Computed properties of KBaSnNbO6 (F-43m)

KBaSnNbO6 was built from NaBaTiNbO6 (F-43m) by replacing Na by K, then replacing Ti by Sn.

Structure relaxed by r2SCAN in the program VASP. Also run on that structure: the hybrid HSE06 (VASP). Relaxed separately: PBEsol (VASP) and the machine-learned potential MACE-MPA-0.

Computing times, on virtual CPUs of a shared AMD EPYC server
Method | k-points | One run
r2SCAN (VASP) | 6×6×6 | not given
r2SCAN (GPAW) | 6×6×6 | 7.5 min on 4 CPUs
PBEsol (VASP) | 6×6×6 | not given
rSCAN (GPAW) | 6×6×6 | 7.2 min on 4 CPUs
HSE06 (VASP) | 3×3×3 | not given
MACE-MPA-0 | n/a | under 1 s on 1 CPU
One run is the wall time to compute the 10-atom cell from scratch, at fixed geometry with those k-points, plus any analysis of its bands, orbitals and charges, which differs between methods.

The crystal is cubic, F-43m (No. 216), with a = 8.138 Å. Its sites are O 24g (0.005, 1/4, 3/4); K 4a (0, 0, 0); Sn 4c (1/4, 1/4, 1/4); Nb 4d (1/4, 1/4, 3/4); Ba 4b (0, 0, 1/2). Nb has 6 O at 1.99 Å; Sn has 6 O at 2.08 Å.

At 0 K, MACE-MPA-0 finds no imaginary vibration in a supercell of 80 atoms.

Band gap (eV): r2SCAN gives 3.77, HSE06 gives 4.72, PBEsol gives 3.19
Formation energy (eV/atom): r2SCAN gives −2.675, PBEsol gives −2.510, MACE-MPA-0 gives −2.469
Volume per atom (Å³): r2SCAN gives 13.47, PBEsol gives 13.36, MACE-MPA-0 gives 13.98
Bulk modulus (GPa): MACE-MPA-0 gives 138
Harmonic-mean electron mass (m_e): r2SCAN gives 0.371, PBEsol gives 0.372

In r2SCAN the gap is nearly direct; the valence edge is mainly O p; the conduction edge is mainly Sn s and Nb d.